Relaxed structures: C18H4Cl4As4S4

A uniaxial stress strained C18H4Cl4As4S4 along [001]. Positive strain is tensile. The atoms and the rest of the lattice relaxed, so that the only stress is the imposed one.

C18H4Cl4As4S4 (P-1), relaxed in r2SCAN+D4:
{"group": "P-1", "cell": {"a": 7.178, "b": 8.632, "c": 9.895, "alpha": 75.05, "beta": 81.27, "gamma": 67.58}, "sites": [["As", "2i", 0.2689, 0.0835, 0.4068], ["As", "2i", 0.2992, 0.7866, 0.5582], ["C", "2i", 0.0033, 0.9692, 0.9431], ["C", "2i", 0.0605, 0.3662, 0.7158], ["C", "2i", 0.0793, 0.2231, 0.53], ["C", "2i", 0.0878, 0.0935, 0.2758], ["C", "2i", 0.1137, 0.8634, 0.7111], ["C", "2i", 0.1302, 0.7321, 0.4561], ["C", "2i", 0.1482, 0.5907, 0.2694], ["C", "2i", 0.1716, 0.2748, 0.6153], ["C", "2i", 0.2417, 0.6383, 0.3566], ["Cl", "2i", 0.1841, 0.4224, 0.8203], ["Cl", "2i", 0.2936, 0.4793, 0.1462], ["H", "2i", 0.3334, 0.2433, 0.6054], ["H", "2i", 0.4045, 0.6015, 0.3442], ["S", "2i", 0.2119, 0.0277, 0.1232], ["S", "2i", 0.2289, 0.8776, 0.8481]]}

C18H4Cl4As4S4 (P-1), -3% uniaxial strain along [001], relaxed in r2SCAN+D3(BJ):
{"group": "P-1", "cell": {"a": 7.176, "b": 8.891, "c": 9.605, "alpha": 72.75, "beta": 80.61, "gamma": 67.19}, "sites": [["As", "2i", 0.2707, 0.083, 0.408], ["As", "2i", 0.3009, 0.7846, 0.557], ["C", "2i", 0.0037, 0.9653, 0.9455], ["C", "2i", 0.0631, 0.3621, 0.7172], ["C", "2i", 0.0813, 0.2161, 0.5351], ["C", "2i", 0.0871, 0.102, 0.2721], ["C", "2i", 0.1152, 0.8537, 0.715], ["C", "2i", 0.1292, 0.7374, 0.4514], ["C", "2i", 0.1468, 0.5927, 0.2686], ["C", "2i", 0.1745, 0.2674, 0.6194], ["C", "2i", 0.2409, 0.6419, 0.3536], ["Cl", "2i", 0.1867, 0.4221, 0.8178], ["Cl", "2i", 0.2923, 0.4752, 0.1498], ["H", "2i", 0.3369, 0.2348, 0.6097], ["H", "2i", 0.4043, 0.6034, 0.342], ["S", "2i", 0.2119, 0.0348, 0.1177], ["S", "2i", 0.2308, 0.8679, 0.8542]]}

C18H4Cl4As4S4 (P-1), -3% uniaxial strain along [001], relaxed in rVV10:
{"group": "P-1", "cell": {"a": 7.142, "b": 8.887, "c": 9.656, "alpha": 72.34, "beta": 80.25, "gamma": 67.24}, "sites": [["As", "2i", 0.2752, 0.0874, 0.4061], ["As", "2i", 0.3072, 0.7787, 0.557], ["C", "2i", 0.0038, 0.9645, 0.9461], ["C", "2i", 0.063, 0.3617, 0.7217], ["C", "2i", 0.0815, 0.2191, 0.5368], ["C", "2i", 0.0874, 0.1064, 0.27], ["C", "2i", 0.1169, 0.849, 0.7167], ["C", "2i", 0.131, 0.734, 0.4496], ["C", "2i", 0.1491, 0.5925, 0.2643], ["C", "2i", 0.1758, 0.2679, 0.623], ["C", "2i", 0.2442, 0.6404, 0.3501], ["Cl", "2i", 0.1887, 0.4199, 0.8241], ["Cl", "2i", 0.2979, 0.4748, 0.1444], ["H", "2i", 0.3402, 0.2346, 0.6139], ["H", "2i", 0.4095, 0.602, 0.3381], ["S", "2i", 0.2153, 0.036, 0.116], ["S", "2i", 0.2344, 0.8656, 0.8547]]}

C18H4Cl4As4S4 (P-1), -3% uniaxial strain along [001], relaxed in r2SCAN+D4:
{"group": "P-1", "cell": {"a": 7.211, "b": 8.925, "c": 9.606, "alpha": 72.86, "beta": 80.56, "gamma": 67.17}, "sites": [["As", "2i", 0.2696, 0.0823, 0.4081], ["As", "2i", 0.2994, 0.7852, 0.5566], ["C", "2i", 0.0037, 0.9655, 0.9454], ["C", "2i", 0.0631, 0.3619, 0.716], ["C", "2i", 0.081, 0.2153, 0.5349], ["C", "2i", 0.0869, 0.1011, 0.2724], ["C", "2i", 0.1145, 0.8543, 0.7147], ["C", "2i", 0.1285, 0.7381, 0.4515], ["C", "2i", 0.1457, 0.5928, 0.2696], ["C", "2i", 0.1738, 0.267, 0.6186], ["C", "2i", 0.2395, 0.6422, 0.3541], ["Cl", "2i", 0.1863, 0.4221, 0.8161], ["Cl", "2i", 0.2905, 0.475, 0.1511], ["H", "2i", 0.3355, 0.2344, 0.6085], ["H", "2i", 0.4023, 0.6035, 0.3425], ["S", "2i", 0.211, 0.0343, 0.1178], ["S", "2i", 0.2296, 0.8681, 0.8539]]}

C18H4Cl4As4S4 (P-1), -1.5% uniaxial strain along [001], relaxed in r2SCAN+D3(BJ):
{"group": "P-1", "cell": {"a": 7.156, "b": 8.74, "c": 9.751, "alpha": 73.82, "beta": 81.03, "gamma": 67.46}, "sites": [["As", "2i", 0.271, 0.083, 0.4077], ["As", "2i", 0.3004, 0.7847, 0.5583], ["C", "2i", 0.0034, 0.9671, 0.9442], ["C", "2i", 0.0634, 0.3636, 0.7171], ["C", "2i", 0.0814, 0.2196, 0.5326], ["C", "2i", 0.088, 0.0979, 0.2741], ["C", "2i", 0.1145, 0.858, 0.7132], ["C", "2i", 0.1292, 0.7343, 0.4541], ["C", "2i", 0.1465, 0.5918, 0.2689], ["C", "2i", 0.1747, 0.2705, 0.6179], ["C", "2i", 0.2408, 0.6397, 0.3554], ["Cl", "2i", 0.1876, 0.4211, 0.8202], ["Cl", "2i", 0.2921, 0.4771, 0.148], ["H", "2i", 0.3373, 0.238, 0.6086], ["H", "2i", 0.4044, 0.6018, 0.3437], ["S", "2i", 0.2127, 0.031, 0.1209], ["S", "2i", 0.2303, 0.8722, 0.8515]]}

C18H4Cl4As4S4 (P-1), -1.5% uniaxial strain along [001], relaxed in rVV10:
{"group": "P-1", "cell": {"a": 7.12, "b": 8.724, "c": 9.802, "alpha": 73.38, "beta": 80.59, "gamma": 67.59}, "sites": [["As", "2i", 0.2758, 0.0877, 0.4056], ["As", "2i", 0.3064, 0.7785, 0.5582], ["C", "2i", 0.0034, 0.9661, 0.9449], ["C", "2i", 0.0638, 0.3625, 0.722], ["C", "2i", 0.0821, 0.2224, 0.5345], ["C", "2i", 0.0885, 0.1028, 0.2718], ["C", "2i", 0.1159, 0.8528, 0.7149], ["C", "2i", 0.1306, 0.7309, 0.452], ["C", "2i", 0.1483, 0.592, 0.2642], ["C", "2i", 0.1766, 0.2705, 0.6218], ["C", "2i", 0.2436, 0.6384, 0.3515], ["Cl", "2i", 0.1903, 0.4179, 0.8269], ["Cl", "2i", 0.2972, 0.4769, 0.1422], ["H", "2i", 0.3411, 0.2371, 0.613], ["H", "2i", 0.409, 0.6003, 0.3395], ["S", "2i", 0.2162, 0.0325, 0.119], ["S", "2i", 0.2337, 0.8693, 0.852]]}

C18H4Cl4As4S4 (P-1), -1.5% uniaxial strain along [001], relaxed in r2SCAN+D4:
{"group": "P-1", "cell": {"a": 7.191, "b": 8.775, "c": 9.752, "alpha": 73.94, "beta": 81.0, "gamma": 67.43}, "sites": [["As", "2i", 0.2698, 0.0823, 0.4079], ["As", "2i", 0.2989, 0.7853, 0.558], ["C", "2i", 0.0034, 0.9673, 0.9442], ["C", "2i", 0.0631, 0.3634, 0.716], ["C", "2i", 0.081, 0.2187, 0.5325], ["C", "2i", 0.0877, 0.0971, 0.2743], ["C", "2i", 0.1138, 0.8586, 0.713], ["C", "2i", 0.1285, 0.7351, 0.4541], ["C", "2i", 0.1457, 0.5918, 0.2699], ["C", "2i", 0.1739, 0.27, 0.6172], ["C", "2i", 0.2396, 0.6401, 0.3559], ["Cl", "2i", 0.1869, 0.4214, 0.8186], ["Cl", "2i", 0.2906, 0.4767, 0.1493], ["H", "2i", 0.3358, 0.2374, 0.6077], ["H", "2i", 0.4024, 0.6019, 0.3442], ["S", "2i", 0.2118, 0.0305, 0.121], ["S", "2i", 0.2291, 0.8723, 0.8513]]}

C18H4Cl4As4S4 (P-1), +1.5% uniaxial strain along [001], relaxed in r2SCAN+D3(BJ):
{"group": "P-1", "cell": {"a": 7.145, "b": 8.425, "c": 10.048, "alpha": 76.3, "beta": 81.49, "gamma": 67.98}, "sites": [["As", "2i", 0.2703, 0.0835, 0.406], ["As", "2i", 0.2984, 0.7859, 0.5586], ["C", "2i", 0.0028, 0.9708, 0.9422], ["C", "2i", 0.0625, 0.3682, 0.7171], ["C", "2i", 0.0806, 0.2275, 0.5283], ["C", "2i", 0.0896, 0.0898, 0.277], ["C", "2i", 0.1125, 0.8671, 0.7095], ["C", "2i", 0.1295, 0.7278, 0.4575], ["C", "2i", 0.1467, 0.5888, 0.2681], ["C", "2i", 0.1734, 0.2785, 0.6147], ["C", "2i", 0.2409, 0.6349, 0.3566], ["Cl", "2i", 0.1871, 0.4214, 0.8239], ["Cl", "2i", 0.292, 0.4801, 0.1424], ["H", "2i", 0.3356, 0.2468, 0.6051], ["H", "2i", 0.4039, 0.5985, 0.3438], ["S", "2i", 0.2135, 0.0242, 0.1251], ["S", "2i", 0.2283, 0.8809, 0.8455]]}

C18H4Cl4As4S4 (P-1), +1.5% uniaxial strain along [001], relaxed in rVV10:
{"group": "P-1", "cell": {"a": 7.118, "b": 8.358, "c": 10.1, "alpha": 76.01, "beta": 80.59, "gamma": 68.33}, "sites": [["As", "2i", 0.2742, 0.0909, 0.4028], ["As", "2i", 0.3044, 0.78, 0.556], ["C", "2i", 0.0027, 0.9695, 0.9427], ["C", "2i", 0.0608, 0.3682, 0.7236], ["C", "2i", 0.08, 0.2319, 0.5309], ["C", "2i", 0.0899, 0.0961, 0.2747], ["C", "2i", 0.1138, 0.8614, 0.7099], ["C", "2i", 0.1316, 0.7238, 0.4535], ["C", "2i", 0.1502, 0.5887, 0.2607], ["C", "2i", 0.1734, 0.2804, 0.6191], ["C", "2i", 0.2447, 0.6335, 0.3501], ["Cl", "2i", 0.1868, 0.4187, 0.8324], ["Cl", "2i", 0.2992, 0.481, 0.1326], ["H", "2i", 0.3371, 0.2487, 0.609], ["H", "2i", 0.4094, 0.5975, 0.3361], ["S", "2i", 0.2165, 0.0276, 0.1218], ["S", "2i", 0.2313, 0.8783, 0.8442]]}

C18H4Cl4As4S4 (P-1), +1.5% uniaxial strain along [001], relaxed in r2SCAN+D4:
{"group": "P-1", "cell": {"a": 7.176, "b": 8.471, "c": 10.049, "alpha": 76.4, "beta": 81.53, "gamma": 67.91}, "sites": [["As", "2i", 0.2692, 0.0826, 0.4063], ["As", "2i", 0.2973, 0.7867, 0.5586], ["C", "2i", 0.0028, 0.9711, 0.9421], ["C", "2i", 0.0622, 0.3681, 0.7157], ["C", "2i", 0.0801, 0.2264, 0.528], ["C", "2i", 0.0892, 0.0888, 0.2773], ["C", "2i", 0.1121, 0.8679, 0.7094], ["C", "2i", 0.129, 0.7287, 0.4579], ["C", "2i", 0.1461, 0.5888, 0.2694], ["C", "2i", 0.1727, 0.2778, 0.6139], ["C", "2i", 0.2399, 0.6353, 0.3576], ["Cl", "2i", 0.1864, 0.422, 0.8218], ["Cl", "2i", 0.2907, 0.4793, 0.1445], ["H", "2i", 0.3343, 0.2459, 0.6042], ["H", "2i", 0.4024, 0.5986, 0.3448], ["S", "2i", 0.2126, 0.0234, 0.1254], ["S", "2i", 0.2274, 0.8812, 0.8456]]}

C18H4Cl4As4S4 (P-1), +3% uniaxial strain along [001], relaxed in r2SCAN+D3(BJ):
{"group": "P-1", "cell": {"a": 7.152, "b": 8.268, "c": 10.2, "alpha": 77.67, "beta": 81.52, "gamma": 68.25}, "sites": [["As", "2i", 0.2698, 0.0832, 0.4048], ["As", "2i", 0.2967, 0.7867, 0.5579], ["C", "2i", 0.0024, 0.9728, 0.9414], ["C", "2i", 0.0626, 0.3711, 0.7168], ["C", "2i", 0.0804, 0.2314, 0.5264], ["C", "2i", 0.0906, 0.0855, 0.278], ["C", "2i", 0.1111, 0.8718, 0.7077], ["C", "2i", 0.1291, 0.7243, 0.4585], ["C", "2i", 0.1461, 0.5865, 0.2675], ["C", "2i", 0.173, 0.2827, 0.613], ["C", "2i", 0.2402, 0.6319, 0.3566], ["Cl", "2i", 0.1873, 0.4224, 0.8247], ["Cl", "2i", 0.2906, 0.4806, 0.1396], ["H", "2i", 0.3349, 0.2511, 0.6028], ["H", "2i", 0.4028, 0.5961, 0.3428], ["S", "2i", 0.2138, 0.0205, 0.1263], ["S", "2i", 0.2269, 0.8852, 0.8424]]}

C18H4Cl4As4S4 (P-1), +3% uniaxial strain along [001], relaxed in rVV10:
{"group": "P-1", "cell": {"a": 7.131, "b": 8.171, "c": 10.255, "alpha": 77.46, "beta": 80.27, "gamma": 68.66}, "sites": [["As", "2i", 0.2733, 0.0922, 0.4006], ["As", "2i", 0.303, 0.7806, 0.5538], ["C", "2i", 0.0023, 0.9713, 0.9419], ["C", "2i", 0.0596, 0.3714, 0.7241], ["C", "2i", 0.079, 0.2367, 0.5293], ["C", "2i", 0.0907, 0.0927, 0.2754], ["C", "2i", 0.1125, 0.8656, 0.7074], ["C", "2i", 0.1321, 0.7195, 0.4536], ["C", "2i", 0.1509, 0.5861, 0.2587], ["C", "2i", 0.1718, 0.2853, 0.6175], ["C", "2i", 0.245, 0.6298, 0.3486], ["Cl", "2i", 0.1854, 0.419, 0.8341], ["Cl", "2i", 0.2993, 0.4826, 0.1271], ["H", "2i", 0.3352, 0.2538, 0.6063], ["H", "2i", 0.4093, 0.5946, 0.3332], ["S", "2i", 0.2166, 0.0248, 0.1221], ["S", "2i", 0.2298, 0.8826, 0.8399]]}

C18H4Cl4As4S4 (P-1), +3% uniaxial strain along [001], relaxed in r2SCAN+D4:
{"group": "P-1", "cell": {"a": 7.182, "b": 8.326, "c": 10.201, "alpha": 77.76, "beta": 81.59, "gamma": 68.17}, "sites": [["As", "2i", 0.2687, 0.082, 0.4051], ["As", "2i", 0.2957, 0.7877, 0.5581], ["C", "2i", 0.0024, 0.9731, 0.9413], ["C", "2i", 0.0624, 0.371, 0.7149], ["C", "2i", 0.0799, 0.23, 0.526], ["C", "2i", 0.0902, 0.0842, 0.2783], ["C", "2i", 0.1107, 0.8728, 0.7076], ["C", "2i", 0.1286, 0.7254, 0.4591], ["C", "2i", 0.1454, 0.5863, 0.2694], ["C", "2i", 0.1724, 0.2817, 0.6119], ["C", "2i", 0.2392, 0.6323, 0.3579], ["Cl", "2i", 0.1869, 0.4234, 0.8218], ["Cl", "2i", 0.2892, 0.4792, 0.1424], ["H", "2i", 0.3336, 0.2501, 0.6016], ["H", "2i", 0.4013, 0.5961, 0.3443], ["S", "2i", 0.2129, 0.0194, 0.1267], ["S", "2i", 0.2261, 0.8856, 0.8426]]}

C18H4Cl4As4S4 (P-1), +3% uniaxial strain along [001], other dimensions held, relaxed in r2SCAN+D3(BJ):
{"group": "P-1", "cell": {"a": 7.154, "b": 8.588, "c": 10.195, "alpha": 74.71, "beta": 80.93, "gamma": 67.59}, "sites": [["As", "2i", 0.2679, 0.0827, 0.4001], ["As", "2i", 0.2999, 0.7912, 0.5641], ["C", "2i", 0.0031, 0.9725, 0.9428], ["C", "2i", 0.0577, 0.3635, 0.7019], ["C", "2i", 0.0767, 0.2265, 0.5176], ["C", "2i", 0.0887, 0.0854, 0.2738], ["C", "2i", 0.1137, 0.8723, 0.7127], ["C", "2i", 0.1333, 0.7301, 0.4678], ["C", "2i", 0.1516, 0.5952, 0.2824], ["C", "2i", 0.169, 0.2767, 0.6014], ["C", "2i", 0.2454, 0.6396, 0.3691], ["Cl", "2i", 0.1824, 0.4149, 0.806], ["Cl", "2i", 0.2961, 0.4917, 0.1576], ["H", "2i", 0.3312, 0.2461, 0.5912], ["H", "2i", 0.4085, 0.6048, 0.3556], ["S", "2i", 0.2129, 0.0218, 0.1239], ["S", "2i", 0.229, 0.8857, 0.8465]]}

C18H4Cl4As4S4 (P-1), +3% uniaxial strain along [001], other dimensions held, relaxed in rVV10:
{"group": "P-1", "cell": {"a": 7.124, "b": 8.567, "c": 10.248, "alpha": 74.19, "beta": 80.39, "gamma": 67.77}, "sites": [["As", "2i", 0.2717, 0.0894, 0.3976], ["As", "2i", 0.3062, 0.7854, 0.5633], ["C", "2i", 0.0033, 0.9708, 0.9437], ["C", "2i", 0.0569, 0.3624, 0.7075], ["C", "2i", 0.0763, 0.2299, 0.5201], ["C", "2i", 0.0884, 0.0922, 0.2712], ["C", "2i", 0.1156, 0.8661, 0.7143], ["C", "2i", 0.1355, 0.7272, 0.4646], ["C", "2i", 0.1544, 0.5964, 0.2765], ["C", "2i", 0.1695, 0.2775, 0.6055], ["C", "2i", 0.2489, 0.6394, 0.3638], ["Cl", "2i", 0.1836, 0.4114, 0.8132], ["Cl", "2i", 0.302, 0.4935, 0.1501], ["H", "2i", 0.3334, 0.247, 0.5953], ["H", "2i", 0.4137, 0.6052, 0.3496], ["S", "2i", 0.2154, 0.0262, 0.121], ["S", "2i", 0.2327, 0.8819, 0.847]]}

C18H4Cl4As4S4 (P-1), +3% uniaxial strain along [001], other dimensions held, relaxed in r2SCAN+D4:
{"group": "P-1", "cell": {"a": 7.189, "b": 8.632, "c": 10.197, "alpha": 74.8, "beta": 80.96, "gamma": 67.53}, "sites": [["As", "2i", 0.2668, 0.0817, 0.4003], ["As", "2i", 0.2984, 0.792, 0.5642], ["C", "2i", 0.0031, 0.9728, 0.9427], ["C", "2i", 0.0578, 0.3634, 0.7004], ["C", "2i", 0.0765, 0.2254, 0.5171], ["C", "2i", 0.0883, 0.0844, 0.274], ["C", "2i", 0.1131, 0.8731, 0.7126], ["C", "2i", 0.1325, 0.731, 0.4683], ["C", "2i", 0.1505, 0.5952, 0.284], ["C", "2i", 0.1685, 0.276, 0.6003], ["C", "2i", 0.244, 0.6399, 0.3701], ["Cl", "2i", 0.1821, 0.4153, 0.8038], ["Cl", "2i", 0.2943, 0.4911, 0.1598], ["H", "2i", 0.33, 0.2453, 0.59], ["H", "2i", 0.4064, 0.6049, 0.3567], ["S", "2i", 0.2119, 0.0209, 0.1242], ["S", "2i", 0.2279, 0.8861, 0.8464]]}
